Relaxed structures: Sc2Si2O7

In Sc2Si2O7, one Si atom in 6 was replaced by Li or Mn. All runs used one cell of 33 atoms, in which the atoms and the lattice relaxed.

Sc2Si2O7 (C2/m), relaxed in N12 (VASP):
{"group": "C2/m", "cell": {"a": 6.44, "b": 8.448, "c": 4.664, "beta": 102.79}, "sites": [["O", "2c", 0, 0, 0.5], ["O", "4i", 0.105, 0.5, 0.2808], ["O", "8j", 0.2351, 0.1573, 0.2115], ["Sc", "4g", 0, 0.3101, 0], ["Si", "4i", 0.2243, 0, 0.4069]]}

Li substituting for Si in Sc2Si2O7 (C2/m), 1 in 6, spin-polarized, relaxed in r2SCAN (VASP):
33
Lattice="5.4578 0 4.5553 4.3262 -4.3259 -4.6103 4.3262 4.3259 -4.6103" pbc="T T T"
Li 10.013 0 -7.562
O 8.275 0 -6.917
Si 6.707 0 -6.456
O 10.365 0 -5.78
O 6.36 -1.368 -5.605
O 6.36 1.368 -5.605
Sc 7.66 -2.687 -4.661
Sc 7.66 2.687 -4.661
O 5.75 -2.555 -3.743
O 5.75 2.555 -3.743
O 8.911 -1.351 -3.629
O 8.911 1.351 -3.629
O 4.631 0 -3.304
O 11.343 0 -3.31
Si 8.586 0 -2.773
O 7.034 0 -2.377
Si 5.495 0 -1.922
O 2.8 0 -1.278
O 9.363 0 -1.335
O 8.406 -2.983 -1.018
O 5.225 -1.328 -0.999
O 5.225 1.328 -0.999
O 8.406 2.983 -1.018
Sc 6.474 -2.714 -0.007
Sc 9.64 -1.595 -0.037
Sc 9.64 1.595 -0.037
Sc 6.474 2.714 -0.007
O 7.768 -1.337 0.948
O 7.768 1.337 0.948
O 3.527 0 1.295
Si 7.475 0 1.847
O 5.909 0 2.244
Si 4.363 0 2.704

Li substituting for Si in Sc2Si2O7 (C2/m), 1 in 6, spin-polarized, relaxed in PBEsol (VASP):
33
Lattice="5.4045 0 4.5822 4.2913 -4.3226 -4.6464 4.2913 4.3226 -4.6464" pbc="T T T"
Li 9.963 0 -7.641
O 8.218 0 -6.995
Si 6.63 0 -6.542
O 10.293 0 -5.825
O 6.362 -1.383 -5.696
O 6.362 1.383 -5.696
Sc 7.559 -2.693 -4.664
Sc 7.559 2.693 -4.664
O 5.672 -2.584 -3.823
O 5.672 2.584 -3.823
O 8.831 -1.359 -3.662
O 8.831 1.359 -3.662
O 11.22 0 -3.374
O 4.591 0 -3.333
Si 8.535 0 -2.789
O 6.985 0 -2.344
Si 5.424 0 -1.918
O 9.346 0 -1.351
O 2.81 0 -1.284
O 8.316 -2.968 -1.021
O 5.162 -1.34 -0.995
O 5.162 1.34 -0.995
O 8.316 2.968 -1.021
Sc 6.401 -2.703 -0.027
Sc 9.557 -1.602 -0.028
Sc 9.557 1.602 -0.028
Sc 6.401 2.703 -0.027
O 7.697 -1.348 0.948
O 7.697 1.348 0.948
O 3.477 0 1.314
Si 7.427 0 1.858
O 5.858 0 2.274
Si 4.306 0 2.739

Li substituting for Si in Sc2Si2O7 (C2/m), 1 in 6, spin-polarized, relaxed in N12 (VASP):
33
Lattice="5.3834 0 4.5278 4.3019 -4.292 -4.6241 4.3019 4.292 -4.6241" pbc="T T T"
Li 9.997 0 -7.628
O 8.248 0 -7.047
Si 6.704 0 -6.539
O 10.276 0 -5.811
O 6.471 -1.352 -5.685
O 6.471 1.352 -5.685
Sc 7.591 -2.677 -4.666
Sc 7.591 2.677 -4.666
O 5.67 -2.563 -3.893
O 5.67 2.563 -3.893
O 8.831 -1.339 -3.645
O 8.831 1.339 -3.645
O 11.223 0 -3.37
O 4.605 0 -3.302
Si 8.52 0 -2.785
O 6.985 0 -2.357
Si 5.447 0 -1.918
O 9.313 0 -1.356
O 2.8 0 -1.289
O 8.295 -2.959 -1.027
O 5.175 -1.317 -1.003
O 5.175 1.317 -1.003
O 8.295 2.959 -1.027
Sc 6.38 -2.694 -0.031
Sc 9.489 -1.58 -0.032
Sc 9.489 1.58 -0.032
Sc 6.38 2.694 -0.031
O 7.651 -1.319 0.931
O 7.651 1.319 0.931
O 3.469 0 1.313
Si 7.368 0 1.844
O 5.823 0 2.267
Si 4.286 0 2.72

Mn substituting for Si in Sc2Si2O7 (C2/m), 1 in 6, spin-polarized, relaxed in r2SCAN (VASP):
33
Lattice="5.4314 0 4.6978 4.237 -4.2779 -4.6736 4.237 4.2779 -4.6736" pbc="T T T"
Mn 9.816 0 -7.444
O 8.096 0 -7.005
Si 6.542 0 -6.605
O 6.206 -1.324 -5.706
O 10.301 0 -5.724
O 6.206 1.324 -5.706
Sc 7.45 -2.611 -4.733
Sc 7.45 2.611 -4.733
O 5.549 -2.885 -3.867
O 5.549 2.885 -3.867
O 8.744 -1.354 -3.629
O 8.744 1.354 -3.629
O 4.637 0 -3.348
O 11.131 0 -3.298
Si 8.484 0 -2.739
O 6.94 0 -2.309
Si 5.392 0 -1.897
O 2.755 0 -1.318
O 9.257 0 -1.3
O 8.366 -2.923 -0.965
O 5.129 -1.336 -0.977
O 5.129 1.336 -0.977
O 8.366 2.923 -0.965
Sc 9.646 -1.595 0.004
Sc 9.646 1.595 0.004
Sc 6.435 -2.649 0.105
Sc 6.435 2.649 0.105
O 7.752 -1.338 1.043
O 7.752 1.338 1.043
O 3.356 0 1.472
Si 7.437 0 1.929
O 5.83 0 2.191
Si 4.341 0 2.827

Mn substituting for Si in Sc2Si2O7 (C2/m), 1 in 6, spin-polarized, relaxed in PBEsol (VASP):
33
Lattice="5.4019 0 4.6996 4.2155 -4.2695 -4.6772 4.2155 4.2695 -4.6772" pbc="T T T"
Mn 9.763 0 -7.449
O 8.058 0 -6.994
Si 6.491 0 -6.602
O 6.168 -1.334 -5.699
O 10.268 0 -5.742
O 6.168 1.334 -5.699
Sc 7.41 -2.608 -4.729
Sc 7.41 2.608 -4.729
O 5.513 -2.893 -3.885
O 5.513 2.893 -3.885
O 8.704 -1.362 -3.643
O 8.704 1.362 -3.643
O 4.594 0 -3.358
O 11.054 0 -3.309
Si 8.455 0 -2.747
O 6.903 0 -2.316
Si 5.347 0 -1.894
O 2.772 0 -1.314
O 9.227 0 -1.296
O 8.316 -2.904 -0.961
O 5.1 -1.346 -0.971
O 5.1 1.346 -0.971
O 8.316 2.904 -0.961
Sc 9.597 -1.594 0.003
Sc 9.597 1.594 0.003
Sc 6.402 -2.642 0.095
Sc 6.402 2.642 0.095
O 7.715 -1.35 1.036
O 7.715 1.35 1.036
O 3.334 0 1.461
Si 7.417 0 1.927
O 5.805 0 2.202
Si 4.307 0 2.835

Mn substituting for Si in Sc2Si2O7 (C2/m), 1 in 6, spin-polarized, relaxed in N12 (VASP):
33
Lattice="5.3607 0 4.6549 4.1947 -4.245 -4.6459 4.1947 4.245 -4.6459" pbc="T T T"
Mn 9.699 0 -7.415
O 8.004 0 -6.97
Si 6.461 0 -6.559
O 6.15 -1.313 -5.664
O 10.205 0 -5.709
O 6.15 1.313 -5.664
Sc 7.372 -2.597 -4.706
Sc 7.372 2.597 -4.706
O 5.488 -2.864 -3.859
O 5.488 2.864 -3.859
O 8.645 -1.34 -3.627
O 8.645 1.34 -3.627
O 4.578 0 -3.327
O 10.993 0 -3.288
Si 8.392 0 -2.738
O 6.863 0 -2.301
Si 5.327 0 -1.884
O 2.743 0 -1.317
O 9.161 0 -1.307
O 8.273 -2.903 -0.961
O 5.074 -1.324 -0.97
O 5.074 1.324 -0.97
O 8.273 2.903 -0.961
Sc 9.528 -1.58 -0.01
Sc 9.528 1.58 -0.01
Sc 6.357 -2.633 0.087
Sc 6.357 2.633 0.087
O 7.653 -1.327 1.013
O 7.653 1.327 1.013
O 3.324 0 1.452
Si 7.354 0 1.9
O 5.768 0 2.191
Si 4.285 0 2.806
